Computed properties of AgZn2GaS4 (Pmn21)

This crystal was derived from AgCd2GaS4 (Pmn21) by replacing Cd by Zn.

PBEsol: plane-wave DFT (GPAW), gave the structure
PET-OMAD-S: machine-learned potential, relaxed for itself
SCAN: meta-GGA DFT (VASP), at the PBEsol geometry

Computing times, on virtual CPUs of a shared server
Method | k-points | One run
PBEsol (GPAW) | 3×4×4 | 12 min on 2 CPUs
SCAN (VASP) | 3×4×4 | not given
PET-OMAD-S | n/a | under 1 s on 1 CPU
One run is the wall time to compute the 16-atom cell from scratch, at fixed geometry with those k-points, plus any analysis of its bands, orbitals and charges, which differs between methods.

The formation energy's elemental references include the S8 molecule.

The crystal is orthorhombic (Pmn21). Its primitive cell in extended XYZ format, in Å:
16
Lattice="7.7409 0 0 0 6.6033 0 0 0 6.3298" pbc="T T T"
S 0 4.348 0.576
S 3.87 2.255 3.741
S 3.87 4.577 0.802
S 0 2.026 3.967
S 5.727 5.536 3.94
S 1.857 1.068 0.775
S 5.884 1.068 0.775
S 2.014 5.536 3.94
Ga 3.87 4.475 3.11
Ga 0 2.128 6.275
Ag 3.87 2.254 6.215
Ag 0 4.349 3.05
Zn 5.799 1.097 3.102
Zn 1.929 5.507 6.267
Zn 1.942 1.097 3.102
Zn 5.812 5.507 6.267

Zn has 4 S at 2.32 to 2.34 Å; Ga has 4 S at 2.29 to 2.31 Å; Ag has 4 S at 2.47 to 2.50 Å.

At 0 K, PET-OMAD-S finds no imaginary vibration in a supercell of 64 atoms.

Band gap (eV): PBEsol gives 1.51, SCAN gives 2.06
Formation energy (eV/atom): PBEsol gives −0.668, PET-OMAD-S gives −0.671
Volume per atom (Å³): PBEsol gives 20.22, PET-OMAD-S gives 20.07
Bulk modulus (GPa): PET-OMAD-S gives 73
Harmonic-mean electron mass (m_e): PBEsol gives 0.155
Harmonic-mean hole mass (m_e): PBEsol gives 0.43

In PBEsol the gap is direct; the valence edge is mainly S p and Ag d; the conduction edge is mainly S s and Zn s.